Mg2CdHg4Te7 (R3m)

The starting structure is that of HgTe (F-43m), with 1/7 of the Hg replaced by Cd and 2/7 of the Hg replaced by Mg in one ordered arrangement.

How was it computed?
HSE06: hybrid DFT (VASP), gave the structure
r2SCAN: meta-GGA DFT (VASP), relaxed for itself
PET-MAD-S 1.6: machine-learned potential, relaxed for itself

Computing times, on virtual CPUs of a shared Intel Xeon server
Method | k-points | One run
HSE06 (VASP) | 3×3×3 | 8.9 min on 16 CPUs
r2SCAN (VASP) | 6×6×6 | 3.3 min on 16 CPUs
mBEEF (VASP) | 6×6×6 | 8.5 min on 6 CPUs
M06-HF (VASP) | 3×3×3 | 14 min on 16 CPUs
PET-MAD-S 1.6 | n/a | under 1 s on 1 CPU
One run is the wall time to compute the 14-atom cell from scratch, at fixed geometry with those k-points, plus any analysis of its bands, orbitals and charges, which differs between methods. Semilocal runs correct the energies, forces and stresses of HSE06 (VASP) for a coarse k-mesh, and a single run's time leaves them out.

Spin-orbit coupling is left out of the properties listed below, though the crystal holds Hg and Te. The HSE06 k-mesh is coarse, which can put its gap about 0.1 eV off.

Where are the atoms?
The crystal is trigonal (R3m). Its primitive cell in extended XYZ format, in Å:
14
Lattice="-4.6279 0 0 2.3139 -4.0079 0 2.3139 1.336 26.3276" pbc="T T T"
Mg 0 0 0.03
Mg 0 0 11.301
Cd 0 -2.672 3.747
Te 0 -2.672 23.553
Te 0 0 19.758
Te 2.314 -1.336 15.964
Te 0 -2.672 12.154
Te 0 0 8.495
Te -2.314 -1.336 4.699
Te 0 -2.672 0.895
Hg 0 0 22.597
Hg 2.314 -1.336 18.809
Hg 0 -2.672 15.007
Hg -2.314 -1.336 7.539

What does the calculation predict?
Property | Method and value
Band gap (eV) | HSE06 gives 0.60, r2SCAN gives 0.20
Formation energy (eV/atom) | HSE06 gives −0.534, r2SCAN gives −0.487, PET-MAD-S 1.6 gives −0.514
Volume per atom (Å³) | HSE06 gives 34.88, r2SCAN gives 34.99, PET-MAD-S 1.6 gives 34.97

In HSE06 the valence edge is mainly Te p; the conduction edge is mainly Hg s and Te s. M06-HF typically makes a semiconductor's gap 4.5 eV too wide. The hybrid M06-HF in the program VASP disagrees on the band gap, giving 5.32 eV.

What is known of its stability?
At 0 K, PET-MAD-S 1.6 finds a vibration that is very soft or unstable.